Orthorhombic EuGa2Te4 from first principles

The starting structure is Materials Project mp-1103807.

Method
VASP relaxed the atoms and the lattice in PBE+U, with PBE PAW potentials (Ga_d, Te, Eu), a 520 eV cutoff, Gaussian smearing of 0.05 eV, U = 6 eV on Eu f and 3×2×2 k-points along the computed cell's own vectors. The spins are collinear and spin–orbit coupling is left out, so no moment has an orbital part. An atom's moment is the part within a sphere round it, so the atoms' moments needn't add up to the cell's. In a test, a search of spin orders like the one below ended with antiparallel spins for three in four known antiferromagnets, and with parallel ones for seven in eight ferromagnets.

Computing times, on virtual CPUs of a shared Intel Xeon server
Method | k-points | Work | Runs | Total CPU time
PBE+U (VASP) | 3×2×2 | 1 cell of 28 atoms, relaxed | 9 | 48 h
A total includes any relaxation, mostly from another method's geometry, and further runs for band edges, spin states, other properties or references, whose cells and meshes can differ.

The PBE+U formation energy is against the pure elements, each relaxed by the same method. It includes the fitted corrections of Wang et al. (2021) that the Materials Project uses: −0.422 eV for each Te. In a test on known compounds, such values lay typically 0.05 eV per atom from measured enthalpies, and over 0.18 in one case of ten. It doesn't show whether the crystal is stable against other compounds.

Structure
The crystal is orthorhombic (Cccm). Its 28-atom cell in JSON:
{"lattice_angstrom": [[-6.8115, 0.0, 0.0], [0.0, 11.7643, 0.0], [0.0, 0.0, -11.8265]], "species": ["Ga", "Ga", "Ga", "Ga", "Ga", "Ga", "Ga", "Ga", "Te", "Te", "Te", "Te", "Te", "Te", "Te", "Te", "Te", "Te", "Te", "Te", "Te", "Te", "Te", "Te", "Eu", "Eu", "Eu", "Eu"], "fractional": [[0.4983, 0.7395, 0.0], [0.5017, 0.2605, 0.0], [0.5017, 0.7395, 0.5], [0.4983, 0.2605, 0.5], [0.9983, 0.2395, 0.0], [0.0017, 0.7605, 0.0], [0.0017, 0.2395, 0.5], [0.9983, 0.7605, 0.5], [0.7318, 0.9241, 0.0], [0.2682, 0.0759, 0.0], [0.2682, 0.9241, 0.5], [0.7318, 0.0759, 0.5], [0.75, 0.75, 0.6748], [0.75, 0.25, 0.8252], [0.75, 0.75, 0.3252], [0.75, 0.25, 0.1748], [0.2318, 0.4241, 0.0], [0.7682, 0.5759, 0.0], [0.7682, 0.4241, 0.5], [0.2318, 0.5759, 0.5], [0.25, 0.25, 0.6748], [0.25, 0.75, 0.8252], [0.25, 0.25, 0.3252], [0.25, 0.75, 0.1748], [0.5, 0.0, 0.75], [0.5, 0.0, 0.25], [0.0, 0.5, 0.75], [0.0, 0.5, 0.25]]}

Spin moments in μB, in the same order of atoms:
PBE+U: 0.00 0.00 0.00 0.00 0.00 0.00 0.00 0.00 0.00 0.00 0.00 0.00 0.00 0.00 0.00 0.00 0.00 0.00 0.00 0.00 0.00 0.00 0.00 0.00 6.75 −6.75 −6.75 6.75

Results
Net spin moment of the 28-atom cell: PBE+U gives 0.00 μB
Formation energy: PBE+U gives −0.973 eV/atom
Volume: PBE+U gives 33.85 Å³ per atom

In PBE+U the state given has antiparallel spins that cancel, and a gap at the computed k-points. Its spins started with sizes of 7 μB on Eu. The cell was doubled to hold this order. The crystal was first relaxed from a start with parallel spins, and two other patterns of signs were then tried at that geometry. The lower lay 1 meV per atom of Eu below the first state, so it was relaxed in its turn and is the one given. The first had parallel spins, with a net moment of 28.00 μB for this cell. So small a difference leaves the true order open. The relaxation kept the symmetry of the atoms and their starting spins. Any distortions of under 0.02 Å were then averaged out.